Cubic Ba3MgO4 from first principles

This crystal was modelled from MgO (Fm-3m) by replacing 75% of the Mg by Ba in an ordered pattern.

VASP relaxed the cell in r2SCAN, with PBE PAW potentials (O, Mg, Ba_sv_GW), a 520 eV cutoff, Gaussian smearing of 0.02 eV. That geometry also served for the hybrid HSE06 (Quantum ESPRESSO). A copy was also relaxed with PBEsol (VASP).

Computing times, on virtual CPUs of a shared Intel Xeon server
Method | k-points | One run
r2SCAN (VASP) | 7×7×7 | not given
PBEsol (VASP) | 7×7×7 | not given
r2SCAN+D4 (VASP) | 7×7×7 | not given
TASK (GPAW) | 7×7×7 | 3.5 min on 2 CPUs
LC-ωPBE (VASP) | 4×4×4 | not given
HSE06 (Quantum ESPRESSO) | 4×4×4 | not given
One run is the wall time to compute the 8-atom cell from scratch, at fixed geometry with those k-points, plus any analysis of its bands, orbitals and charges, which differs between methods.

A machine-learned potential finds that this structure, once disturbed, distorts and gains at least 231 meV per atom.

data_Ba3MgO4
_symmetry_space_group_name_H-M 'Pm-3m'
_symmetry_Int_Tables_number 221
_cell_length_a 5.354
_cell_length_b 5.354
_cell_length_c 5.354
_cell_angle_alpha 90
_cell_angle_beta 90
_cell_angle_gamma 90
loop_
_atom_site_label
_atom_site_fract_x
_atom_site_fract_y
_atom_site_fract_z
O1 0 0.5 0.5
O2 0 0 0
Ba1 0 0 0.5
Mg1 0.5 0.5 0.5

Property | r2SCAN | HSE06 | PBEsol
Band gap (eV) | 1.09 | 1.69 | 0.51
Formation energy (eV/atom) | −2.461 | n/a | −2.334
Volume per atom (Å³) | 19.18 | n/a | 18.71
Bulk modulus (GPa) | n/a | n/a | 84

In r2SCAN the gap is direct in this ordered cell; the valence edge is mainly O p. LC-ωPBE typically makes a semiconductor's gap 4.5 eV too wide. The hybrid LC-ωPBE in the program VASP disagrees on the band gap, giving 6.84 eV. TASK in the program GPAW disagrees on the band gap, giving 2.78 eV.

At 0 K, PBEsol finds it unstable, with imaginary vibration at the zone centre (down to 303i cm⁻¹).